Relaxed structures: Fe2CoB2

Films of Fe2CoB2 with (101) faces were cut to different thicknesses. Each has the bulk's composition, and bare surfaces. Indices refer to the conventional cell of the ordered crystal (P4/mbm). The in-plane lattice was held at the bulk's, and all atoms relaxed.

The (101) surface of Fe2CoB2 (P4/mbm), 3.8 Å film, spin-polarized, relaxed in PBEsol:
15
Lattice="5.3878 0 0 0 6.0931 0 0 0 16.3673" pbc="T T F"
Fe 0.87 4.543 6.668
B 3.436 1.181 6.857
Co 5.368 0.661 7.093
B 2.06 0.131 7.221
Fe 4.428 2.9 7.37
Fe 1.843 2.206 7.607
B 4.659 4.98 7.848
Co 2.694 4.377 8.184
B 0.729 3.773 8.519
Fe 3.545 0.454 8.76
Fe 0.96 5.854 8.998
B 3.328 2.529 9.147
Co 0.02 1.999 9.274
B 1.952 1.479 9.51
Fe 4.518 4.211 9.699

The (101) surface of Fe2CoB2 (P4/mbm), 3.8 Å film, spin-polarized, relaxed in r2SCAN (doubtful):
15
Lattice="5.4654 0 0 0 6.1883 0 0 0 16.3673" pbc="T T F"
Fe 0.954 4.633 6.566
B 3.424 1.183 6.832
B 2.1 0.158 7.139
Co 5.418 0.673 7.083
Fe 4.441 2.918 7.362
Fe 1.79 2.302 7.574
B 4.84 5.018 7.868
Co 2.733 4.445 8.184
B 0.625 3.872 8.499
Fe 3.676 0.4 8.794
Fe 1.024 5.972 9.005
B 3.365 2.543 9.229
Co 0.048 2.028 9.285
B 2.041 1.519 9.535
Fe 4.511 4.257 9.801

The (101) surface of Fe2CoB2 (P4/mbm), 5.0 Å film, spin-polarized, relaxed in PBEsol:
20
Lattice="5.3878 0 0 0 6.0931 0 0 0 17.6259" pbc="T T F"
Fe 0.878 4.549 6.633
B 3.408 1.249 6.811
Co 5.336 0.611 6.941
B 2.044 0.151 7.161
Fe 4.429 2.817 7.524
Fe 1.842 2.077 7.812
B 4.688 4.914 7.825
Co 2.715 4.417 8.034
B 0.65 3.736 8.442
Fe 3.642 0.458 8.67
Fe 0.948 5.913 8.956
B 3.344 2.636 9.184
Co 0.021 1.955 9.592
B 1.994 1.458 9.801
Fe 4.536 4.295 9.814
Fe 1.735 3.554 10.102
B 4.738 0.127 10.465
Co 2.642 5.761 10.685
B 0.714 5.122 10.815
Fe 3.572 1.822 10.993

The (101) surface of Fe2CoB2 (P4/mbm), 5.0 Å film, spin-polarized, relaxed in r2SCAN (doubtful):
20
Lattice="5.4654 0 0 0 6.1883 0 0 0 17.6259" pbc="T T F"
Fe 0.986 4.634 6.562
B 3.414 1.229 6.732
Co 5.436 0.673 6.969
B 2.115 0.175 7.061
Fe 4.456 2.9 7.401
Fe 1.815 2.219 7.686
B 4.793 5.002 7.854
Co 2.744 4.494 8.195
B 0.6 3.851 8.443
Fe 3.699 0.475 8.65
Fe 0.967 5.996 8.976
B 3.333 2.62 9.183
Co 0.011 1.977 9.43
B 2.06 1.469 9.772
Fe 4.548 4.252 9.94
Fe 1.723 3.571 10.224
B 4.848 0.108 10.565
Co 2.703 5.798 10.656
B 0.682 5.242 10.894
Fe 3.718 1.837 11.064

The (101) surface of Fe2CoB2 (P4/mbm), 6.3 Å film, spin-polarized, relaxed in PBEsol:
25
Lattice="5.3878 0 0 0 6.0931 0 0 0 18.8844" pbc="T T F"
Fe 0.858 4.582 6.628
B 3.421 1.215 6.831
Co 5.356 0.645 7.057
B 2.043 0.138 7.201
Fe 4.389 2.87 7.444
Fe 1.85 2.11 7.773
B 4.667 4.94 7.81
Co 2.703 4.414 8.033
B 0.637 3.747 8.427
Fe 3.6 0.439 8.729
Fe 0.931 5.825 9.053
B 3.355 2.565 9.153
Co 0 1.995 9.442
B 2.033 1.425 9.731
Fe 4.457 4.258 9.832
Fe 1.787 3.551 10.156
B 4.751 0.243 10.458
Co 2.685 5.669 10.851
Fe 3.538 1.88 11.111
B 0.721 5.143 11.074
Fe 0.998 1.12 11.441
B 3.345 3.852 11.684
Co 0.032 3.345 11.827
B 1.967 2.775 12.053
Fe 4.53 5.501 12.256

The (101) surface of Fe2CoB2 (P4/mbm), 6.3 Å film, spin-polarized, relaxed in r2SCAN (doubtful):
25
Lattice="5.4654 0 0 0 6.1883 0 0 0 18.8844" pbc="T T F"
Fe 0.929 4.62 6.552
B 3.4 1.214 6.757
Co 5.433 0.697 7.03
B 2.081 0.168 7.12
Fe 4.43 2.914 7.364
Fe 1.791 2.232 7.669
B 4.769 5.003 7.808
Co 2.732 4.496 8.132
B 0.583 3.854 8.428
Fe 3.682 0.466 8.671
Fe 0.949 5.95 9.014
B 3.371 2.596 9.173
Co 0 2.026 9.442
B 2.095 1.456 9.712
Fe 4.517 4.291 9.87
Fe 1.783 3.587 10.214
B 4.883 0.199 10.456
Co 2.734 5.744 10.752
B 0.696 5.238 11.077
Fe 3.674 1.82 11.215
Fe 1.035 1.139 11.52
B 3.385 3.885 11.765
Co 0.032 3.355 11.854
B 2.066 2.839 12.127
Fe 4.537 5.621 12.333

The (101) surface of Fe2CoB2 (P4/mbm), 7.6 Å film, spin-polarized, relaxed in PBEsol:
30
Lattice="5.3878 0 0 0 6.0931 0 0 0 20.143" pbc="T T F"
Fe 0.879 4.547 6.659
B 3.428 1.204 6.795
Co 5.368 0.636 7.051
B 2.053 0.131 7.185
Fe 4.4 2.87 7.418
Fe 1.858 2.118 7.726
B 4.673 4.923 7.824
Co 2.697 4.402 8.11
B 0.645 3.733 8.47
Fe 3.616 0.444 8.685
B 3.341 2.569 9.12
Fe 0.923 5.803 9.063
Co 0.019 1.956 9.348
B 2.038 1.425 9.704
Fe 4.472 4.209 9.885
Fe 1.778 3.492 10.258
B 4.732 0.184 10.439
Co 2.713 5.745 10.795
B 0.647 5.132 11.023
Fe 3.617 1.898 11.08
Fe 0.922 1.164 11.458
B 3.339 3.969 11.673
Co 0.003 3.3 12.033
B 1.979 2.778 12.319
Fe 4.552 5.583 12.417
Fe 1.706 4.832 12.725
B 4.747 1.478 12.958
Co 2.675 0.973 13.092
B 0.734 0.404 13.348
Fe 3.573 3.155 13.484

The (101) surface of Fe2CoB2 (P4/mbm), 7.6 Å film, spin-polarized, relaxed in r2SCAN (doubtful):
30
Lattice="5.4654 0 0 0 6.1883 0 0 0 20.143" pbc="T T F"
Fe 0.965 4.623 6.55
B 3.415 1.228 6.742
Co 5.442 0.678 7.019
B 2.096 0.179 7.112
Fe 4.45 2.929 7.337
Fe 1.81 2.238 7.654
B 4.8 5.001 7.817
Co 2.741 4.491 8.17
B 0.605 3.844 8.44
Fe 3.687 0.467 8.644
Fe 0.963 5.951 9.009
B 3.379 2.591 9.121
Co 0.013 2.02 9.385
B 2.1 1.466 9.685
Fe 4.525 4.278 9.891
Fe 1.793 3.544 10.252
B 4.832 0.167 10.458
Co 2.745 5.802 10.758
B 0.646 5.231 11.022
Fe 3.695 1.871 11.134
Fe 0.954 1.166 11.499
B 3.337 3.978 11.703
Co 0.009 3.331 11.973
B 2.067 2.821 12.326
Fe 4.543 5.584 12.489
Fe 1.717 4.893 12.806
B 4.829 1.454 13.031
Co 2.709 0.956 13.124
B 0.682 0.406 13.401
Fe 3.698 3.199 13.593
